Crystal record: LuGaB2O6 (R-3)

The starting structure is a calculated one, made by putting other elements into a structure from the Materials Project or the Crystallography Open Database and relaxing it with the learned potential PET-OMat.

Our DFT code relaxed the cell in HSE06, with our DFT code's soft PAW datasets, plane waves to 420 eV, Gaussian smearing of 0.02 eV. A copy was also relaxed with the machine-learned potential SevenNet-l3i5 and PBEsol (our DFT code).

Computing times, on virtual CPUs of a shared AMD EPYC server
Method | k-points | One run
HSE06 (our DFT code) | 6×6×6 | 87 s on 2 CPUs
HSE06 (VASP) | 3×3×3 | not given
PBEsol (our DFT code) | 6×6×6 | 37 s on 1 CPU
r2SCAN (our DFT code) | 6×6×6 | 39 s on 1 CPU
r2SCAN+rVV10 (our DFT code) | 6×6×6 | 78 s on 2 CPUs
MVS (VASP) | 6×6×6 | not given
r2SCAN0 (VASP) | 4×4×4 | not given
SevenNet-l3i5 | n/a | under 1 s on 1 CPU
One run is the wall time to compute the 10-atom cell from scratch, at fixed geometry with those k-points, plus any analysis of its bands, orbitals and charges, which differs between methods. Semilocal runs correct the energies, forces and stresses of HSE06 (VASP) for a coarse k-mesh, and a single run's time leaves them out.

Property | Method and value
Formation energy (eV/atom) | HSE06 gives −2.721, SevenNet-l3i5 gives −2.636, PBEsol gives −2.662
Bulk modulus (GPa) | SevenNet-l3i5 gives 164, PBEsol gives 178
Shear modulus (GPa) | SevenNet-l3i5 gives 79, PBEsol gives 83

At 0 K, PBEsol finds no imaginary vibration at the zone centre.

The crystal is trigonal (R-3). Its primitive cell in POSCAR format:
LuGaB2O6
1.0
2.3641 1.3649 5.1168
-2.3641 1.3649 5.1168
0 -2.7299 5.1168
B O Ga Lu
2 6 1 1
Direct
0.7596 0.7596 0.7596
0.2404 0.2404 0.2404
0.0591 0.4802 0.7304
0.9409 0.5198 0.2696
0.4802 0.7304 0.0591
0.5198 0.2696 0.9409
0.7304 0.0591 0.4802
0.2696 0.9409 0.5198
0.5 0.5 0.5
0 0 0

Lu has 6 O at 2.25 Å; Ga has 6 O at 1.99 Å; B has 3 O at 1.37 Å.